Crystal record: BaCdNi4O8 (Imm2)

The starting structure is that of BaCaGa4O8 (Imm2), with Ga replaced by Ni, and Ca replaced by Cd.

Method
VASP relaxed the atoms and the lattice in PBE+U, with PBE PAW potentials (O, Ni_pv, Cd, Ba_sv_GW), a 520 eV cutoff, Gaussian smearing of 0.05 eV, U = 6.2 eV on Ni d and 5×3×3 k-points along the computed cell's own vectors. r2SCAN was run once at that geometry, with no U, from the same starting spins. The spins are collinear and spin–orbit coupling is left out, so no moment has an orbital part. An atom's moment is the part within a sphere round it, so the atoms' moments needn't add up to the cell's. In a test, such moments on V to Ni lay typically 0.2 to 0.4 μB from measured ordered moments. In a test, a search of spin orders like the one below ended with antiparallel spins for three in four known antiferromagnets, and with parallel ones for seven in eight ferromagnets.

Computing times, on virtual CPUs of a shared server
Method | k-points | Work | Runs | Total CPU time
PBE+U (VASP) | 5×3×3 | 1 cell of 28 atoms, relaxed | 17 | 15 h
r2SCAN (VASP) | 5×3×3 | 1 cell of 28 atoms, fixed geometry | 1 | 86 min
A total includes any relaxation, mostly from another method's geometry, and further runs for band edges, spin states, other properties or references, whose cells and meshes can differ.

The PBE+U formation energy is against the pure elements, each relaxed by the same method but with no U on Ni. It includes the fitted corrections of Wang et al. (2021) that the Materials Project uses: −0.687 eV for each O and −2.541 eV for each Ni. In a test on known compounds, such values lay typically 0.05 eV per atom from measured enthalpies, and over 0.18 in one case of ten. It doesn't show whether the crystal is stable against other compounds.

Structure
The crystal is orthorhombic (Imm2). Its 28-atom cell in JSON:
{"lattice_angstrom": [[0.0, 0.0, -5.1426], [8.1869, 0.0, 0.0], [0.0, -9.122, 0.0]], "species": ["O", "O", "O", "O", "O", "O", "O", "O", "O", "O", "O", "O", "O", "O", "O", "O", "Ni", "Ni", "Ni", "Ni", "Ni", "Ni", "Ni", "Ni", "Cd", "Cd", "Ba", "Ba"], "fractional": [[0.8993, 0.2952, 0.8363], [0.3993, 0.2048, 0.6637], [0.9401, 0.3195, 0.5], [0.4401, 0.1805, 0.0], [0.3993, 0.7952, 0.6637], [0.8993, 0.7048, 0.8363], [0.9066, 0.0, 0.6734], [0.9066, 0.0, 0.3266], [0.3993, 0.7952, 0.3363], [0.8993, 0.7048, 0.1637], [0.4401, 0.8195, 0.0], [0.9401, 0.6805, 0.5], [0.8993, 0.2952, 0.1637], [0.3993, 0.2048, 0.3363], [0.4066, 0.5, 0.1734], [0.4066, 0.5, 0.8266], [0.0389, 0.209, 0.335], [0.0389, 0.209, 0.665], [0.5389, 0.291, 0.165], [0.5389, 0.291, 0.835], [0.5389, 0.709, 0.835], [0.5389, 0.709, 0.165], [0.0389, 0.791, 0.665], [0.0389, 0.791, 0.335], [0.5592, 0.0, 0.5], [0.0592, 0.5, 0.0], [0.9748, 0.0, 0.0], [0.4748, 0.5, 0.5]]}

Spin moments in μB, in the same order of atoms:
PBE+U: 0.02 −0.02 0.00 0.00 0.02 −0.02 0.00 0.00 −0.02 0.02 0.00 0.00 −0.02 0.02 0.00 0.00 1.99 −1.99 −1.99 1.99 −1.99 1.99 1.99 −1.99 0.00 0.00 0.00 0.00
r2SCAN: 0.02 −0.02 0.00 0.00 0.02 −0.02 0.00 0.00 −0.02 0.02 0.00 0.00 −0.02 0.02 0.00 0.00 1.73 −1.73 −1.73 1.73 −1.73 1.73 1.73 −1.73 0.00 0.00 0.00 0.00

Results
Net spin moment of the 28-atom cell: PBE+U gives 0.00 μB, r2SCAN gives 0.00 μB
Formation energy: PBE+U gives −1.230 eV/atom
Volume: PBE+U gives 13.72 Å³ per atom

In PBE+U the state given has antiparallel spins that cancel, and a gap at the computed k-points. Its spins started with sizes of 3 μB on Ni. The cell was doubled to hold this order. The crystal was first relaxed from a start with parallel spins, and two other patterns of signs were then tried at that geometry. The lower lay 156 meV per atom of Ni below the first state, so it was relaxed in its turn and is the one given. The first had parallel spins, with a net moment of 24.00 μB for this cell. An order that wasn't tried may lie lower. The relaxation kept the symmetry of the atoms and their starting spins. Any distortions of under 0.02 Å were then averaged out.